Relaxed structures: GeSi2C2

Hydrostatic pressure was applied to GeSi2C2. The atoms and the lattice relaxed at each pressure.

GeSi2C2 (R3m), unstable to distortion according to a learned potential, relaxed in rev-vdW-DF2 (VASP):
{"group": "R3m", "cell": {"a": 2.895, "c": 52.548}, "sites": [["C", "3a", 0, 0, 0.0942], ["C", "3a", 0, 0, 0.1223], ["C", "3a", 0, 0, 0.7212], ["C", "3a", 0, 0, 0.7501], ["Ge", "3a", 0, 0, 0.4736], ["Ge", "3a", 0, 0, 0.5222], ["Si", "3a", 0, 0, 0.3282], ["Si", "3a", 0, 0, 0.3735], ["Si", "3a", 0, 0, 0.9089], ["Si", "3a", 0, 0, 0.9558]]}

GeSi2C2 (R3m), unstable to distortion according to a learned potential, relaxed in LDA (CP2K):
{"group": "R3m", "cell": {"a": 2.847, "c": 51.582}, "sites": [["C", "3a", 0, 0, 0.0945], ["C", "3a", 0, 0, 0.1229], ["C", "3a", 0, 0, 0.7213], ["C", "3a", 0, 0, 0.7504], ["Ge", "3a", 0, 0, 0.474], ["Ge", "3a", 0, 0, 0.5225], ["Si", "3a", 0, 0, 0.3277], ["Si", "3a", 0, 0, 0.3732], ["Si", "3a", 0, 0, 0.9082], ["Si", "3a", 0, 0, 0.9552]]}

GeSi2C2 (R3m), at 0.5 GPa, relaxed in rev-vdW-DF2 (VASP):
{"group": "R3m", "cell": {"a": 2.891, "c": 52.419}, "sites": [["C", "3a", 0, 0, 0.0942], ["C", "3a", 0, 0, 0.1224], ["C", "3a", 0, 0, 0.7212], ["C", "3a", 0, 0, 0.7501], ["Ge", "3a", 0, 0, 0.4737], ["Ge", "3a", 0, 0, 0.5224], ["Si", "3a", 0, 0, 0.328], ["Si", "3a", 0, 0, 0.3734], ["Si", "3a", 0, 0, 0.9088], ["Si", "3a", 0, 0, 0.9557]]}

GeSi2C2 (R3m), at 0.5 GPa, relaxed in LDA (CP2K):
{"group": "R3m", "cell": {"a": 2.843, "c": 51.492}, "sites": [["C", "3a", 0, 0, 0.2495], ["C", "3a", 0, 0, 0.2787], ["C", "3a", 0, 0, 0.877], ["C", "3a", 0, 0, 0.9055], ["Ge", "3a", 0, 0, 0.4773], ["Ge", "3a", 0, 0, 0.5259], ["Si", "3a", 0, 0, 0.0449], ["Si", "3a", 0, 0, 0.092], ["Si", "3a", 0, 0, 0.6268], ["Si", "3a", 0, 0, 0.6724]]}

GeSi2C2 (R3m), at 1 GPa, relaxed in rev-vdW-DF2 (VASP):
{"group": "R3m", "cell": {"a": 2.887, "c": 52.304}, "sites": [["C", "3a", 0, 0, 0.0942], ["C", "3a", 0, 0, 0.1225], ["C", "3a", 0, 0, 0.7212], ["C", "3a", 0, 0, 0.7501], ["Ge", "3a", 0, 0, 0.4739], ["Ge", "3a", 0, 0, 0.5226], ["Si", "3a", 0, 0, 0.3279], ["Si", "3a", 0, 0, 0.3734], ["Si", "3a", 0, 0, 0.9086], ["Si", "3a", 0, 0, 0.9556]]}

GeSi2C2 (R3m), at 1 GPa, relaxed in LDA (CP2K):
{"group": "R3m", "cell": {"a": 2.84, "c": 51.401}, "sites": [["C", "3a", 0, 0, 0.0945], ["C", "3a", 0, 0, 0.1231], ["C", "3a", 0, 0, 0.7213], ["C", "3a", 0, 0, 0.7505], ["Ge", "3a", 0, 0, 0.4742], ["Ge", "3a", 0, 0, 0.5228], ["Si", "3a", 0, 0, 0.3276], ["Si", "3a", 0, 0, 0.3731], ["Si", "3a", 0, 0, 0.9079], ["Si", "3a", 0, 0, 0.955]]}

GeSi2C2 (R3m), at 1.5 GPa, relaxed in rev-vdW-DF2 (VASP):
{"group": "R3m", "cell": {"a": 2.883, "c": 52.195}, "sites": [["C", "3a", 0, 0, 0.0943], ["C", "3a", 0, 0, 0.1225], ["C", "3a", 0, 0, 0.7212], ["C", "3a", 0, 0, 0.7502], ["Ge", "3a", 0, 0, 0.474], ["Ge", "3a", 0, 0, 0.5228], ["Si", "3a", 0, 0, 0.3278], ["Si", "3a", 0, 0, 0.3733], ["Si", "3a", 0, 0, 0.9085], ["Si", "3a", 0, 0, 0.9555]]}

GeSi2C2 (R3m), at 1.5 GPa, relaxed in LDA (CP2K):
{"group": "R3m", "cell": {"a": 2.836, "c": 51.318}, "sites": [["C", "3a", 0, 0, 0.0945], ["C", "3a", 0, 0, 0.1231], ["C", "3a", 0, 0, 0.7213], ["C", "3a", 0, 0, 0.7505], ["Ge", "3a", 0, 0, 0.4743], ["Ge", "3a", 0, 0, 0.5229], ["Si", "3a", 0, 0, 0.3275], ["Si", "3a", 0, 0, 0.3731], ["Si", "3a", 0, 0, 0.9078], ["Si", "3a", 0, 0, 0.9549]]}
